Crystal record: YMnAl2 (Cmcm)

YMnAl2 was built from YCoAl2 (Cmcm) by replacing Co by Mn.

How was it computed?
The DFT code relaxed the cell in r2SCAN, with the DFT code's soft PAW datasets, plane waves to 500 eV, Gaussian smearing of 0.1 eV. A copy was also relaxed with the hybrid HSE06 and PBEsol.

Computing times, on virtual CPUs of a shared AMD EPYC server
Method | k-points | One run
r2SCAN | 10×10×5 | 2.4 min on 1 CPU
PBEsol | 10×10×5 | 93 s on 1 CPU
HSE06 | 8×8×4 | 70 s on 8 CPUs
HSE12s | 8×8×4 | 3.7 min on 8 CPUs
PBEsol+DMFT (w2dynamics) | 8×8×6 | not given
One run is the wall time to compute the 8-atom cell from scratch, at fixed geometry with those k-points, plus any analysis of its bands, orbitals and charges, which differs between methods. DMFT's k-points and times are for primitive cells, which can have fewer atoms, and one run covers its bands and all the iterations of its loop.

r2SCAN tends to overstate a metal's moments. The formation energy's elemental references include antiferromagnetic fcc Mn. HSE06 tends to make a metal's bands too wide and its moments too large, so a GGA is often nearer to measurement. The density of states is a broadened average over interpolated bands, and can be 20% or more from the value at the Fermi level itself. Bulk YMnAl2 was computed with parallel spins. At its relaxed geometry under PBEsol, the lower of two antiparallel starts ends about 65 meV per magnetic atom higher, and no other order was tried. That test may not hold for r2SCAN, which finds much larger moments.

Where are the atoms?
{"space_group": "Cmcm (No. 63)", "abc_angstrom": [4.359, 10.497, 6.767], "angles": [90, 90, 90], "sites": [["Al", "8f", 0, 0.6341, 0.0567], ["Mn", "4c", 0, 0.2082, 0.25], ["Y", "4c", 0, 0.0746, 0.75]]}

What is known of its stability?
At 0 K, r2SCAN finds no imaginary vibration at the zone centre, though the machine-learned potential PET-OMat-S finds a vibration that is very soft or unstable.

What does the calculation predict?
Property | r2SCAN | HSE06 | PBEsol
Formation energy (eV/atom) | −0.431 | −0.394 | −0.304
Spin moment per atom (μB) | 0.80 | 0.90 | 0.61
Volume per atom (Å³) | 19.36 | 19.97 | 18.27
Bulk modulus (GPa) | n/a | n/a | 83
Density of states at E_F (states/eV per atom) | 0.52 | 0.38 | 0.71
Shear modulus (GPa) | n/a | n/a | 48

It has no band gap in r2SCAN, and the states at the Fermi level are mainly Y d, Mn d and Al p. It has none in HSE06 or HSE12s either. Dynamical mean-field theory (PBEsol+DMFT in w2dynamics; U = 6 eV and J = 0.76 eV on Mn d) describes the paramagnet at 600 K. Such results depend on U and J. The paramagnet is a bad metal, in which d electrons of Mn scatter too strongly to form quasiparticles, so it has no mass enhancement. It has unscreened d moments of up to 3.0 μB.